Computed properties of Mg3Zr4 (P63/m)

The starting structure is a calculated one from the Open Quantum Materials Database.

We optimised the atoms and lattice with plane-wave r2SCAN in our DFT code, keeping the symmetry. We then ran the hybrid HSE06 (our DFT code) on the result. For comparison we relaxed it with PBEsol (our DFT code) and the machine-learned potential PET-OMAD-S.

Computing times, on virtual CPUs of a shared AMD EPYC server
Method | k-points | One run
r2SCAN (our DFT code) | 4×4×7 | 53 s on 1 CPU
r2SCAN (VASP) | 4×4×7 | not given
PBEsol (our DFT code) | 4×4×7 | 32 s on 1 CPU
r2SCAN+rVV10 (our DFT code) | 4×4×7 | 45 s on 1 CPU
mBEEF (VASP) | 4×4×7 | not given
HSE06 (our DFT code) | 4×4×7 | 2 min on 8 CPUs
HSE03 (our DFT code) | 4×4×7 | 1.8 min on 8 CPUs
PET-OMAD-S | n/a | under 1 s on 1 CPU
One run is the wall time to compute the 14-atom cell from scratch, at fixed geometry with those k-points, plus any analysis of its bands, orbitals and charges, which differs between methods.

HSE06 tends to make a metal's bands too wide and its moments too large, so a GGA is often nearer to measurement. The density of states is a broadened average over interpolated bands, and can be 20% or more from the value at the Fermi level itself.

The crystal is hexagonal (P63/m). Its primitive cell in POSCAR format:
Mg3Zr4
1.0
8.5633 0 0
-4.2816 7.416 0
0 0 5.0049
Mg Zr
6 8
Direct
0.0477 0.2367 0.25
0.9523 0.7633 0.75
0.811 0.0477 0.75
0.189 0.9523 0.25
0.7633 0.811 0.25
0.2367 0.189 0.75
0.3333 0.6667 0.25
0.6667 0.3333 0.75
0.4745 0.3748 0.25
0.5255 0.6252 0.75
0.0997 0.4745 0.75
0.9003 0.5255 0.25
0.6252 0.0997 0.25
0.3748 0.9003 0.75

Property | r2SCAN | HSE06 | PBEsol | PET-OMAD-S
Formation energy (eV/atom) | 0.027 | n/a | 0.031 | 0.023
Volume per atom (Å³) | 22.70 | n/a | 21.99 | 21.89
Bulk modulus (GPa) | n/a | n/a | 72 | 67
Density of states within 0.4 eV of E_F (states/eV per atom) | 0.82 | 0.66 | 0.88 | n/a
Shear modulus (GPa) | n/a | n/a | 36 | 31
Debye temperature from elasticity (K) | n/a | n/a | 328 | 302

It has no band gap in r2SCAN, and the states at the Fermi level are mainly Zr d. It has none in HSE06 or HSE03 either. The force field EAM disagrees on the bulk modulus, giving 94 GPa.

At 0 K, PBEsol finds no imaginary vibration at the zone centre. In r2SCAN it is unstable against its elements.